Relaxed structures: AuAg2In2

Hydrostatic pressure was applied to AuAg2In2. The atoms and the lattice relaxed at each pressure.

AuAg2In2 (Aea2), unstable to distortion according to a learned potential, relaxed in r2SCAN (VASP):
{"group": "Aea2", "cell": {"a": 7.485, "b": 5.825, "c": 9.797}, "sites": [["Ag", "8b", 0.1746, 0.115, 0.3626], ["Au", "4a", 0, 0, 0.9877], ["In", "8b", 0.1733, 0.3719, 0.1234]]}

AuAg2In2 (Aea2), at 2 GPa, relaxed in r2SCAN (VASP):
{"group": "Aea2", "cell": {"a": 7.437, "b": 5.776, "c": 9.684}, "sites": [["Ag", "8b", 0.1733, 0.1127, 0.3625], ["Au", "4a", 0, 0, 0.9869], ["In", "8b", 0.173, 0.3724, 0.1239]]}

AuAg2In2 (Aea2), at 2 GPa, relaxed in PBEsol (VASP):
{"group": "Aea2", "cell": {"a": 7.408, "b": 5.728, "c": 9.473}, "sites": [["Ag", "8b", 0.1706, 0.1081, 0.3641], ["Au", "4a", 0, 0, 0.9821], ["In", "8b", 0.1729, 0.3695, 0.1248]]}

AuAg2In2 (Aea2), at 4 GPa, relaxed in r2SCAN (VASP):
{"group": "Aea2", "cell": {"a": 7.398, "b": 5.734, "c": 9.584}, "sites": [["Ag", "8b", 0.1722, 0.1108, 0.3625], ["Au", "4a", 0, 0, 0.9863], ["In", "8b", 0.1726, 0.3727, 0.1243]]}

AuAg2In2 (Aea2), at 4 GPa, relaxed in PBEsol (VASP):
{"group": "Aea2", "cell": {"a": 7.374, "b": 5.688, "c": 9.387}, "sites": [["Ag", "8b", 0.17, 0.1067, 0.3639], ["Au", "4a", 0, 0, 0.9818], ["In", "8b", 0.1725, 0.37, 0.1251]]}

AuAg2In2 (Aea2), at 8 GPa, relaxed in r2SCAN (VASP):
{"group": "Aea2", "cell": {"a": 7.334, "b": 5.662, "c": 9.42}, "sites": [["Ag", "8b", 0.1708, 0.1082, 0.3624], ["Au", "4a", 0, 0, 0.9853], ["In", "8b", 0.172, 0.3733, 0.1249]]}

AuAg2In2 (Aea2), at 8 GPa, relaxed in PBEsol (VASP):
{"group": "Aea2", "cell": {"a": 7.315, "b": 5.615, "c": 9.247}, "sites": [["Ag", "8b", 0.1691, 0.1041, 0.3637], ["Au", "4a", 0, 0, 0.9811], ["In", "8b", 0.1717, 0.3707, 0.1257]]}
